Magnetic moments of Ag2VAlO4 (Imma)

The starting structure is that of Li2CrFeO4 (Imma), with Cr replaced by V, Fe replaced by Al, and Li replaced by Ag.

Method
VASP relaxed the atoms and the lattice in PBE+U, with PBE PAW potentials (O, Al, V_pv, Ag), a 520 eV cutoff, Gaussian smearing of 0.05 eV, U = 3.25 eV on V d and 5×5×5 k-points along the computed cell's own vectors. r2SCAN was run once at that geometry, with no U, from the same starting spins. The spins are collinear and spin–orbit coupling is left out, so no moment has an orbital part. An atom's moment is the part within a sphere round it, so the atoms' moments needn't add up to the cell's. In a test, such moments on V to Ni lay typically 0.2 to 0.4 μB from measured ordered moments. In a test, a search of spin orders like the one below ended with antiparallel spins for three in four known antiferromagnets, and with parallel ones for seven in eight ferromagnets.

Computing times, on virtual CPUs of a shared Intel Xeon server
Method | k-points | Work | Runs | Total CPU time
PBE+U (VASP) | 5×5×5 | 1 cell of 16 atoms, relaxed | 5 | 2 h
r2SCAN (VASP) | 5×5×5 | 1 cell of 16 atoms, fixed geometry | 1 | 61 min
A total includes any relaxation, mostly from another method's geometry, and further runs for band edges, spin states, other properties or references, whose cells and meshes can differ.

The PBE+U formation energy is against the pure elements, each relaxed by the same method but with no U on V. It includes the fitted corrections of Wang et al. (2021) that the Materials Project uses: −0.687 eV for each O and −1.700 eV for each V. In a test on known compounds, such values lay typically 0.05 eV per atom from measured enthalpies, and over 0.18 in one case of ten. It doesn't show whether the crystal is stable against other compounds.

Structure
The crystal is orthorhombic (Imma). Its 16-atom cell in POSCAR format:
Ag2VAlO4
1.0
-3.0564 3.2397 4.5612
3.0564 -3.2397 4.5612
3.0564 3.2397 -4.5612
O Al V Ag
8 2 2 4
Direct
0.786 0.2488 0.9628
0.786 0.8232 0.5372
0.2116 0.7659 0.4457
0.8202 0.7659 0.0543
0.1798 0.2341 0.9457
0.7884 0.2341 0.5543
0.214 0.1768 0.4628
0.214 0.7512 0.0372
0 0 0.5
0 0.5 0
0 0 0
0.5 0 0.5
0.5 0 0
0.5 0.5 0.5
0.5 0.5 0
0 0.5 0.5

Spin moments in μB, in the same order of atoms:
PBE+U: 0.00 0.00 0.01 −0.01 −0.01 0.01 0.00 0.00 0.00 0.00 1.92 −1.92 0.00 0.00 −0.01 0.01
r2SCAN: 0.00 0.00 0.00 0.00 0.00 0.00 0.00 0.00 0.00 0.00 1.88 −1.88 0.00 0.00 −0.01 0.01

Results
Net spin moment of the 16-atom cell: PBE+U gives 0.00 μB, r2SCAN gives 0.00 μB
Formation energy: PBE+U gives −1.764 eV/atom
Volume: PBE+U gives 11.29 Å³ per atom

In PBE+U the state given has antiparallel spins that cancel, and a gap at the computed k-points. Its spins started with sizes of 3 μB on V. The crystal was first relaxed from a start with parallel spins, and one other pattern of signs was then tried at that geometry. That lay 3 meV per atom of V below the first state, so it was relaxed in its turn and is the one given. The first had parallel spins, with a net moment of 4.00 μB for this cell. So small a difference leaves the true order open. The relaxation kept the symmetry of the atoms and their starting spins. Any distortions of under 0.02 Å were then averaged out.